Relaxed structures: SnSi2Ge3

In SnSi2Ge3, one Ge atom in 18 (site 6 of 6) was replaced by P or Sb. All runs used one cell of 36 atoms, in which the atoms and the lattice relaxed.

SnSi2Ge3 (Cm), relaxed in r2SCAN:
{"group": "Cm", "cell": {"a": 13.408, "b": 4.047, "c": 11.505, "beta": 115.18}, "sites": [["Ge", "2a", 0.1635, 0, 0.9569], ["Ge", "2a", 0.1817, 0, 0.4744], ["Ge", "2a", 0.3295, 0.5, 0.7949], ["Ge", "2a", 0.3375, 0.5, 0.2722], ["Ge", "2a", 0.4902, 0, 0.1073], ["Ge", "2a", 0.4994, 0, 0.6456], ["Si", "2a", 0.167, 0.5, 0.8397], ["Si", "2a", 0.3314, 0, 0.1534], ["Si", "2a", 0.3353, 0, 0.6797], ["Si", "2a", 0.4965, 0.5, 0.993], ["Sn", "2a", 0.0001, 0, 0.5048], ["Sn", "2a", 0.1679, 0.5, 0.328]]}

SnSi2Ge3 (Cm), relaxed in r2SCAN+rVV10:
{"group": "Cm", "cell": {"a": 13.367, "b": 4.035, "c": 11.47, "beta": 115.17}, "sites": [["Ge", "2a", 0.1635, 0, 0.9569], ["Ge", "2a", 0.1817, 0, 0.4744], ["Ge", "2a", 0.3294, 0.5, 0.7949], ["Ge", "2a", 0.3376, 0.5, 0.2723], ["Ge", "2a", 0.4902, 0, 0.1072], ["Ge", "2a", 0.4994, 0, 0.6456], ["Si", "2a", 0.1671, 0.5, 0.8398], ["Si", "2a", 0.3314, 0, 0.1535], ["Si", "2a", 0.3353, 0, 0.6798], ["Si", "2a", 0.4966, 0.5, 0.993], ["Sn", "2a", 0.0001, 0, 0.5047], ["Sn", "2a", 0.1678, 0.5, 0.3278]]}

P substituting for Ge (site 6 of 6) in SnSi2Ge3 (Cm), 1 in 18, relaxed in r2SCAN:
36
Lattice="6.653 -6.0831 0.0002 -6.653 -6.0831 -0.0002 4.8381 0 -10.383" pbc="T T T"
Si 4.847 -8.108 -10.311
Si 11.45 -6.083 -10.306
Si 4.847 -4.058 -10.311
Ge 2.448 -8.109 -9.938
P 9.09 -6.083 -9.922
Ge 2.448 -4.058 -9.938
Si 8.517 -8.091 -8.755
Si 8.517 -4.075 -8.755
Si 1.824 -6.083 -8.73
Ge 6.125 -8.09 -8.266
Ge 6.125 -4.076 -8.266
Ge -0.565 -6.083 -8.249
Si 5.508 -10.128 -7.069
Si 5.479 -6.083 -7.061
Si 5.508 -2.039 -7.069
Ge 3.147 -10.145 -6.724
Ge 3.115 -6.083 -6.708
Ge 3.147 -2.021 -6.724
Sn 2.446 -8.113 -5.242
Sn -4.186 -6.083 -5.241
Sn 2.446 -4.054 -5.242
Ge -0.124 -8.111 -4.926
Ge 6.534 -6.083 -4.927
Ge -0.124 -4.055 -4.926
Sn 6.001 -8.113 -3.413
Sn -0.612 -6.083 -3.399
Sn 6.001 -4.053 -3.413
Ge 3.469 -8.123 -2.795
Ge -3.159 -6.083 -2.816
Ge 3.469 -4.043 -2.795
Si -3.683 -8.09 -1.583
Si 3.02 -6.083 -1.554
Si -3.683 -4.077 -1.583
Ge 0.61 -10.139 -1.107
Ge 0.665 -6.083 -1.083
Ge 0.61 -2.027 -1.107

P substituting for Ge (site 6 of 6) in SnSi2Ge3 (Cm), 1 in 18, relaxed in PBEsol:
36
Lattice="6.6383 -6.0748 0.0002 -6.6383 -6.0748 -0.0002 4.8273 0 -10.3632" pbc="T T T"
Si 4.835 -8.098 -10.29
Si 11.417 -6.075 -10.284
Si 4.835 -4.052 -10.29
Ge 2.443 -8.099 -9.919
P 9.072 -6.075 -9.903
Ge 2.443 -4.051 -9.919
Si 8.498 -8.073 -8.745
Si 1.816 -6.075 -8.718
Si 8.498 -4.076 -8.745
Ge 6.114 -8.076 -8.251
Ge 6.114 -4.073 -8.251
Ge -0.565 -6.075 -8.234
Si 5.501 -10.112 -7.062
Si 5.465 -6.075 -7.051
Si 5.501 -2.038 -7.062
Ge 3.142 -10.131 -6.716
Ge 3.105 -6.075 -6.697
Ge 3.142 -2.019 -6.716
Sn 2.441 -8.102 -5.232
Sn -4.17 -6.075 -5.231
Sn 2.441 -4.047 -5.232
Ge -0.127 -8.1 -4.916
Ge 6.52 -6.075 -4.919
Ge -0.127 -4.049 -4.916
Sn 5.988 -8.102 -3.403
Sn -0.603 -6.075 -3.387
Sn 5.988 -4.048 -3.403
Ge 3.456 -8.114 -2.786
Ge -3.15 -6.075 -2.809
Ge 3.456 -4.036 -2.786
Si -3.676 -8.076 -1.578
Si -3.676 -4.073 -1.578
Si 3.016 -6.075 -1.548
Ge 0.606 -10.126 -1.101
Ge 0.666 -6.075 -1.073
Ge 0.606 -2.023 -1.101

P substituting for Ge (site 6 of 6) in SnSi2Ge3 (Cm), 1 in 18, relaxed in r2SCAN+rVV10:
36
Lattice="6.6313 -6.0659 0.0013 -6.6313 -6.0659 -0.0013 4.8206 0 -10.3489" pbc="T T T"
Si 4.829 -8.085 -10.278
Si 11.409 -6.066 -10.27
Si 4.829 -4.046 -10.278
Ge 2.438 -8.086 -9.907
P 9.059 -6.066 -9.89
Ge 2.438 -4.046 -9.907
Si 8.488 -8.067 -8.726
Si 1.815 -6.066 -8.703
Si 8.488 -4.065 -8.726
Ge 6.104 -8.066 -8.238
Ge -0.565 -6.066 -8.223
Ge 6.104 -4.065 -8.238
Si 5.491 -10.098 -7.047
Si 5.46 -6.066 -7.038
Si 5.491 -2.034 -7.047
Ge 3.136 -10.116 -6.703
Ge 3.103 -6.066 -6.686
Ge 3.136 -2.016 -6.703
Sn 2.437 -8.09 -5.224
Sn -4.172 -6.066 -5.224
Sn 2.437 -4.042 -5.224
Ge -0.126 -8.088 -4.91
Ge 6.511 -6.066 -4.91
Ge -0.126 -4.043 -4.91
Sn 5.982 -8.09 -3.399
Sn -0.607 -6.066 -3.386
Sn 5.982 -4.042 -3.399
Ge 3.455 -8.101 -2.785
Ge -3.148 -6.066 -2.808
Ge 3.455 -4.031 -2.785
Si -3.672 -8.066 -1.579
Si 3.01 -6.066 -1.55
Si -3.672 -4.066 -1.579
Ge 0.607 -10.111 -1.102
Ge 0.663 -6.066 -1.078
Ge 0.607 -2.021 -1.102

Sb substituting for Ge (site 6 of 6) in SnSi2Ge3 (Cm), 1 in 18, relaxed in r2SCAN:
36
Lattice="6.7094 -6.1273 0.0028 -6.7094 -6.1273 -0.0028 4.8752 0 -10.4352" pbc="T T T"
Si 4.896 -8.171 -10.365
Si -1.648 -6.127 -10.399
Si 4.896 -4.084 -10.365
Ge 2.474 -8.137 -9.995
Sb 9.177 -6.127 -9.977
Ge 2.474 -4.118 -9.995
Si 1.871 -6.127 -8.759
Si 1.816 -10.071 -8.685
Si 1.816 -2.184 -8.685
Ge 6.129 -8.18 -8.277
Ge -0.52 -6.127 -8.264
Ge 6.129 -4.075 -8.277
Si 5.521 -10.217 -7.088
Si 5.532 -6.127 -7.092
Si 5.521 -2.037 -7.088
Ge 3.158 -10.212 -6.704
Ge 3.165 -6.127 -6.736
Ge 3.158 -2.043 -6.704
Sn 2.46 -8.161 -5.271
Sn 9.155 -6.127 -5.258
Sn 2.46 -4.094 -5.271
Ge -0.129 -8.168 -4.949
Ge 6.575 -6.127 -4.95
Ge -0.129 -4.086 -4.949
Sn 6.064 -8.166 -3.43
Sn -0.674 -6.127 -3.434
Sn 6.064 -4.088 -3.43
Ge 3.511 -8.191 -2.857
Ge 3.511 -4.064 -2.857
Ge -3.22 -6.127 -2.838
Si 2.928 -6.127 -1.744
Si -3.686 -8.171 -1.613
Si -3.686 -4.084 -1.613
Ge 0.671 -10.186 -1.136
Ge 0.613 -6.127 -1.121
Ge 0.671 -2.068 -1.136

Sb substituting for Ge (site 6 of 6) in SnSi2Ge3 (Cm), 1 in 18, relaxed in PBEsol:
36
Lattice="6.6946 -6.1204 0.0036 -6.6946 -6.1204 -0.0036 4.8632 0 -10.4097" pbc="T T T"
Si -1.645 -6.12 -10.373
Si 4.882 -8.162 -10.338
Si 4.882 -4.079 -10.338
Ge 2.469 -8.127 -9.972
Sb 9.156 -6.12 -9.952
Ge 2.469 -4.114 -9.972
Si 1.81 -10.059 -8.667
Si 1.863 -6.12 -8.742
Si 1.81 -2.182 -8.667
Ge 6.115 -8.169 -8.256
Ge 6.115 -4.072 -8.256
Ge -0.518 -6.12 -8.243
Si 5.511 -10.206 -7.076
Si 5.52 -6.12 -7.079
Si 5.511 -2.035 -7.076
Ge 3.152 -10.202 -6.69
Ge 3.157 -6.12 -6.723
Ge 3.152 -2.039 -6.69
Sn 2.456 -8.151 -5.26
Sn 2.456 -4.089 -5.26
Sn 9.135 -6.12 -5.243
Ge -0.131 -8.158 -4.937
Ge 6.558 -6.12 -4.937
Ge -0.131 -4.082 -4.937
Sn 6.051 -8.157 -3.419
Sn -0.672 -6.12 -3.422
Sn 6.051 -4.083 -3.419
Ge 3.502 -8.183 -2.848
Ge -3.217 -6.12 -2.829
Ge 3.502 -4.058 -2.848
Si 2.921 -6.12 -1.741
Si -3.678 -8.161 -1.609
Si -3.678 -4.08 -1.609
Ge 0.668 -10.173 -1.13
Ge 0.611 -6.12 -1.112
Ge 0.668 -2.067 -1.13

Sb substituting for Ge (site 6 of 6) in SnSi2Ge3 (Cm), 1 in 18, relaxed in r2SCAN+rVV10:
36
Lattice="6.6872 -6.1093 0.0034 -6.6872 -6.1093 -0.0034 4.8581 0 -10.4014" pbc="T T T"
Si -1.644 -6.109 -10.365
Si 4.878 -8.147 -10.331
Si 4.878 -4.072 -10.331
Ge 2.466 -8.113 -9.964
Ge 2.466 -4.106 -9.964
Sb 9.146 -6.109 -9.944
Si 1.809 -10.04 -8.658
Si 1.864 -6.109 -8.732
Si 1.809 -2.178 -8.658
Ge 6.108 -8.155 -8.25
Ge 6.108 -4.063 -8.25
Ge -0.518 -6.109 -8.237
Si 5.503 -10.187 -7.066
Si 5.514 -6.109 -7.07
Si 5.503 -2.031 -7.066
Ge 3.147 -10.182 -6.683
Ge 3.154 -6.109 -6.715
Ge 3.147 -2.037 -6.683
Sn 2.452 -8.137 -5.254
Sn 2.452 -4.082 -5.254
Sn 9.124 -6.109 -5.239
Ge -0.13 -8.144 -4.933
Ge 6.552 -6.109 -4.933
Ge -0.13 -4.075 -4.933
Sn 6.045 -8.142 -3.417
Sn -0.672 -6.109 -3.422
Sn 6.045 -4.076 -3.417
Ge 3.5 -8.167 -2.848
Ge -3.211 -6.109 -2.829
Ge 3.5 -4.052 -2.848
Si 2.918 -6.109 -1.74
Si -3.674 -8.147 -1.609
Si -3.674 -4.072 -1.609
Ge 0.668 -10.156 -1.131
Ge 0.61 -6.109 -1.116
Ge 0.668 -2.063 -1.131
